Crystal record: Sc3Ga2Al3As8 (Cmm2)

Sc3Ga2Al3As8 was built from Sc3Ga2Al3N8 (Cmm2; itself made from GaAl3N4 by substitution) by replacing N by As.

The geometry is from r2SCAN (VASP, 520 eV cutoff) under symmetry constraints. Single-point runs followed with the hybrid PBEsol0 (VASP). Values from PBEsol (VASP) follow a separate relaxation.

Computing times, on virtual CPUs of a shared Intel Xeon server
Method | k-points | One run
r2SCAN (VASP) | 5×5×3 | not given
PBEsol (VASP) | 5×5×3 | not given
rSCAN (GPAW) | 5×5×3 | 62 min on 8 CPUs
PBEsol0 (VASP) | 3×3×2 | not given
One run is the wall time to compute the 16-atom cell from scratch, at fixed geometry with those k-points, plus any analysis of its bands, orbitals and charges, which differs between methods.

data_Sc3Ga2Al3As8
_symmetry_space_group_name_H-M 'Cmm2'
_symmetry_Int_Tables_number 35
_cell_length_a 8.198
_cell_length_b 8.2
_cell_length_c 11.866
_cell_angle_alpha 90
_cell_angle_beta 90
_cell_angle_gamma 90
loop_
_atom_site_label
_atom_site_fract_x
_atom_site_fract_y
_atom_site_fract_z
As1 0.2447 0 0.638
As2 0 0.2527 0.8714
As3 0.2511 0 0.1072
As4 0 0.2341 0.3833
Al1 0.25 0.25 0.7546
Al2 0 0.5 0.9909
Sc1 0.25 0.25 0.246
Sc2 0 0.5 0.5031
Ga1 0 0 0.9883
Ga2 0 0 0.5169

Sc has 4 As at 2.60 to 2.63 Å; Al has 4 As at 2.46 to 2.47 Å; Ga has 4 As at 2.47 to 2.50 Å.

Property | Method and value
Band gap (eV) | r2SCAN gives 0.96, PBEsol0 gives 2.00, PBEsol gives 0.58
Formation energy (eV/atom) | r2SCAN gives −0.710, PBEsol gives −0.494
Volume per atom (Å³) | r2SCAN gives 24.93, PBEsol gives 24.68
Harmonic-mean electron mass (m_e) | r2SCAN gives 0.277, PBEsol gives 0.242
Harmonic-mean hole mass (m_e) | r2SCAN gives 1.18, PBEsol gives 1.27

In r2SCAN the gap is nearly direct; the valence edge is mainly As p; the conduction edge is mainly Sc d and Ga s.

At 0 K, the machine-learned potential PET-OMAD-S finds no imaginary vibration in a supercell of 64 atoms.